Na2CoC2O6 (P-1)

The starting structure is that of Na2MgC2O6 (R-3), with Mg replaced by Co.

VASP relaxed the atoms and the lattice in PBE+U, with PBE PAW potentials (C, O, Na_pv, Co), a 520 eV cutoff, Gaussian smearing of 0.05 eV, U = 3.32 eV on Co d and 5×4×3 k-points along the computed cell's own vectors. r2SCAN was run once at that geometry, with no U, from the same starting spins. The spins are collinear and spin–orbit coupling is left out, so no moment has an orbital part. An atom's moment is the part within a sphere round it, so the atoms' moments needn't add up to the cell's. In a test, such moments on V to Ni lay typically 0.2 to 0.4 μB from measured ordered moments. In a test, a search of spin orders like the one below ended with antiparallel spins for three in four known antiferromagnets, and with parallel ones for seven in eight ferromagnets.

Computing times, on virtual CPUs of a shared server
Method | k-points | Work | Runs | Total CPU time
PBE+U (VASP) | 5×4×3 | 1 cell of 22 atoms, relaxed | 11 | 9.9 h
r2SCAN (VASP) | 5×4×3 | 1 cell of 22 atoms, fixed geometry | 1 | 1.8 h
A total includes any relaxation, mostly from another method's geometry, and further runs for band edges, spin states, other properties or references, whose cells and meshes can differ.

The relaxed crystal lies within 0.1 Å of the higher symmetry R-3. In a test of crystals so near a higher symmetry, about one in twenty had stopped over 1 meV per atom short of its minimum. The PBE+U formation energy is against the pure elements, each relaxed by the same method but with no U on Co. It includes the fitted corrections of Wang et al. (2021) that the Materials Project uses: −0.687 eV for each O and −1.638 eV for each Co. In a test on known compounds, such values lay typically 0.05 eV per atom from measured enthalpies, and over 0.18 in one case of ten. It doesn't show whether the crystal is stable against other compounds.

Net spin moment of the 22-atom cell: PBE+U gives 0.00 μB, r2SCAN gives 0.00 μB
Formation energy: PBE+U gives −1.900 eV/atom
Volume: PBE+U gives 10.87 Å³ per atom

In PBE+U the state given has antiparallel spins that cancel, and a gap at the computed k-points. Its spins started with sizes of 4 μB on Co. The cell was doubled to hold this order. The crystal was first relaxed from a start with parallel spins, and two other patterns of signs were then tried at that geometry. The lower lay 6 meV per atom of Co below the first state, so it was relaxed in its turn and is the one given. The first had parallel spins, with a net moment of 6.00 μB for this cell. So small a difference leaves the true order open. The relaxation kept the symmetry of the atoms and their starting spins. Any distortions of under 0.02 Å were then averaged out. The crystal started in the space group R-3 and ended in P-1. That change may belong to this one state at 0 K, and need not be seen in a sample.

The crystal is triclinic (P-1). Its 22-atom cell in extended XYZ format, in Å:
22
Lattice="4.9842 0.0011 0.0127 -0.0134 2.9009 -5.5567 0.0153 5.7483 5.5288" pbc="T T T"
C 2.501 7.198 1.242
C 2.485 1.452 -1.258
C 0.008 2.873 1.25
C 4.978 5.777 -1.265
O 3.753 1.168 -1.287
O 1.614 6.247 4.245
O 2.098 2.695 -1.295
O 1.233 7.482 1.271
O 2.888 5.955 1.279
O 3.372 2.403 -4.26
O 1.262 5.492 -1.307
O 4.091 4.824 -1.292
O 4.591 7.021 -1.302
O 3.724 3.158 1.292
O 0.395 1.63 1.287
O 0.895 3.826 1.277
Na 0.007 5.757 2.244
Na 4.979 2.893 -2.259
Na 2.485 4.334 -3.293
Na 2.501 4.316 3.278
Co 0 0 0
Co 2.493 4.325 -0.008

Spin moments in μB, in the same order of atoms:
PBE+U: 0.00 0.00 0.00 0.00 0.02 0.02 −0.02 0.02 −0.02 0.02 −0.02 −0.02 0.02 −0.02 0.02 −0.02 0.00 0.00 0.00 0.00 2.75 −2.75
r2SCAN: 0.00 0.00 0.00 0.00 0.03 0.03 −0.02 0.03 −0.02 0.03 −0.03 −0.03 0.02 −0.03 0.02 −0.03 0.00 0.00 0.00 0.00 2.72 −2.72